MgZn2HgSe4 (Ama2)

This crystal was modelled from MgCd2HgTe4 (I-4; itself made from MgCdTe2 by substitution) by replacing Cd by Zn, then replacing Te by Se, then rearranging the Mg and Zn atoms into a pattern of space group Ama2.

Method
Structure relaxed by HSE06 in the program VASP. Relaxed separately: r2SCAN (VASP) and the machine-learned potential PET-OMAD-S.

Computing times, on virtual CPUs of a shared AMD EPYC server
Method | k-points | One run
HSE06 (VASP) | 2×2×2 | 5.3 min on 12 CPUs
r2SCAN (VASP) | 4×4×3 | 4 min on 8 CPUs
TASK (VASP) | 4×4×3 | 5.1 min on 4 CPUs
HSE03 (VASP) | 2×2×2 | 2.9 min on 16 CPUs
PET-OMAD-S | n/a | under 1 s on 1 CPU
One run is the wall time to compute the 16-atom cell from scratch, at fixed geometry with those k-points, plus any analysis of its bands, orbitals and charges, which differs between methods. Semilocal runs correct the energies, forces and stresses of HSE06 (VASP) for a coarse k-mesh, and a single run's time leaves them out.

Spin-orbit coupling is left out of the properties listed below, though the crystal holds Hg. The HSE06 k-mesh is coarse, which can put its gap about 0.05 eV off.

Structure
Orthorhombic, Ama2 (No. 40), with a = 8.333 Å, b = 8.340 Å, c = 11.674 Å
Mg 4a (0, 0, 0.0000)
Zn 4a (0, 0, 0.5002), 4b (1/4, 0.249, 3/4)
Se 4b (3/4, 0.015, 0.3809), 4b (1/4, 0.014, 0.8759), 8c (0.015, 0.244, 0.6215)
Hg 4b (1/4, 0.248, 0.2500)

Properties
Band gap (eV): HSE06 gives 1.81, r2SCAN gives 1.28
Formation energy (eV/atom): HSE06 gives −0.856, r2SCAN gives −0.837, PET-OMAD-S gives −0.677
Volume per atom (Å³): HSE06 gives 25.35, r2SCAN gives 25.14, PET-OMAD-S gives 24.74
Bulk modulus (GPa): PET-OMAD-S gives 54
Harmonic-mean electron mass (m_e): r2SCAN gives 0.114
Harmonic-mean hole mass (m_e): r2SCAN gives 0.28

In HSE06 the gap is direct in this ordered cell; the valence edge is mainly Se p; the conduction edge is mainly Se s, Zn s and Hg s. PBEsol in the program VASP disagrees on the band gap, giving 0.75 eV.

Stability
At 0 K, PET-OMAD-S finds no imaginary vibration at the zone centre. In HSE06 another ordering, of space group C2, lies 3 meV/atom lower.